Tetragonal Gd2CdO2Se2 from first principles

The starting structure is that of La2CdO2Se2 (P42mc), with La replaced by Gd.

VASP relaxed the atoms and the lattice in PBE+U, with PBE PAW potentials (O, Se, Cd, Gd), a 520 eV cutoff, Gaussian smearing of 0.05 eV, U = 6 eV on Gd f and 6×6×1 k-points along the computed cell's own vectors. The spins are collinear and spin–orbit coupling is left out, so no moment has an orbital part. An atom's moment is the part within a sphere round it, so the atoms' moments needn't add up to the cell's. In a test, a search of spin orders like the one below ended with antiparallel spins for three in four known antiferromagnets, and with parallel ones for seven in eight ferromagnets.

Computing times, on virtual CPUs of a shared Intel Xeon server
Method | k-points | Work | Runs | Total CPU time
PBE+U (VASP) | 6×6×1 | 1 cell of 14 atoms, relaxed | 7 | 23 h
A total includes any relaxation, mostly from another method's geometry, and further runs for band edges, spin states, other properties or references, whose cells and meshes can differ.

The PBE+U formation energy is against the pure elements, each relaxed by the same method. It includes the fitted corrections of Wang et al. (2021) that the Materials Project uses: −0.687 eV for each O and −0.472 eV for each Se. In a test on known compounds, such values lay typically 0.05 eV per atom from measured enthalpies, and over 0.18 in one case of ten. It doesn't show whether the crystal is stable against other compounds.

The crystal is tetragonal (P42/nmc). Its 14-atom cell in JSON:
{"lattice_angstrom": [[3.9537, 0.0, 0.0], [0.0, 3.9537, 0.0], [0.0, 0.0, 18.7748]], "species": ["O", "O", "O", "O", "Se", "Se", "Se", "Se", "Cd", "Cd", "Gd", "Gd", "Gd", "Gd"], "fractional": [[0.0, 0.5, 0.5628], [0.5, 0.0, 0.0628], [0.0, 0.5, 0.0649], [0.5, 0.0, 0.5649], [0.0, 0.0, 0.2167], [0.0, 0.0, 0.7167], [0.5, 0.5, 0.411], [0.5, 0.5, 0.911], [0.0, 0.5, 0.3138], [0.5, 0.0, 0.8138], [0.5, 0.5, 0.1253], [0.5, 0.5, 0.6253], [0.0, 0.0, 0.0024], [0.0, 0.0, 0.5024]]}

Spin moments in μB, in the same order of atoms:
PBE+U: 0.00 0.00 0.00 0.00 −0.01 −0.01 0.01 0.01 0.00 0.00 6.85 6.85 −6.85 −6.85

Property | Method and value
Net spin moment of the 14-atom cell | PBE+U gives 0.00 μB
Formation energy | PBE+U gives −2.638 eV/atom
Volume | PBE+U gives 20.96 Å³ per atom

In PBE+U the state given has antiparallel spins that cancel, and a gap at the computed k-points. Its spins started with sizes of 7 μB on Gd. The crystal was first relaxed from a start with parallel spins, and two other patterns of signs were then tried at that geometry. The lower lay 2 meV per atom of Gd below the first state, so it was relaxed in its turn and is the one given. The first had parallel spins, with a net moment of 28.00 μB for this cell. So small a difference leaves the true order open. The relaxation kept the symmetry of the atoms and their starting spins. Any distortions of under 0.02 Å were then averaged out. The crystal started in the space group P42mc and ended in P42/nmc. That change may belong to this one state at 0 K, and need not be seen in a sample.